Computed properties of PbZrCl6 (Pmma)

This crystal was derived from PbTiCl6 (Pmm2; itself made from RuCl3 by substitution) by replacing Ti by Mn, then replacing Mn by Zr.

Method
Our DFT code relaxed the cell in rVV10, with our DFT code's soft PAW datasets, plane waves to 420 eV, Gaussian smearing of 0.1 eV.

Computing times, on virtual CPUs of a shared Intel Xeon (Granite Rapids) server
Method | k-points | One run
rVV10 (our DFT code) | 5×3×6 | 3 min on 1 CPU
r2SCAN (our DFT code) | 5×3×6 | 2.6 min on 1 CPU
One run is the wall time to compute the 16-atom cell from scratch, at fixed geometry with those k-points, plus any analysis of its bands, orbitals and charges, which differs between methods.

A machine-learned potential finds that this structure, once disturbed, distorts and gains at least 172 meV per atom. The density of states is a broadened average over interpolated bands, and can be 20% or more from the value at the Fermi level itself. The orbitals' densities at the program's own Fermi level add up to more than the rVV10 density of states. Two such values in three are over 10% too low, and some by half. The geometry comes from the rVV10 functional, which tends to make lattice constants too large, by up to about 3%.

Properties
Property | rVV10
Formation energy (eV/atom) | −1.471
Volume per atom (Å³) | 27.84
Density of states within 0.4 eV of E_F (states/eV per atom) | 0.32

It has no band gap in rVV10, and the states at the Fermi level are mainly Cl p. Local-orbital LDA in the program SIESTA disagrees on the volume per atom, giving 25.03 Å³.

Structure
The crystal is orthorhombic (Pmma). Its primitive cell in POSCAR format:
PbZrCl6
1.0
6.5803 0 0
0 10.7601 0
0 0 6.2905
Cl Zr Pb
12 2 2
Direct
0.5 0.5 0.3889
0 0.3111 0.581
0.5 0 0.9365
0 0.157 0.0898
0 0.6889 0.581
0 0.843 0.0898
0.5 0.157 0.4102
0.5 0.6889 0.919
0 0 0.5635
0 0.5 0.1111
0.5 0.843 0.4102
0.5 0.3111 0.919
0.75 0 0.25
0.25 0 0.25
0.25 0.5 0.75
0.75 0.5 0.75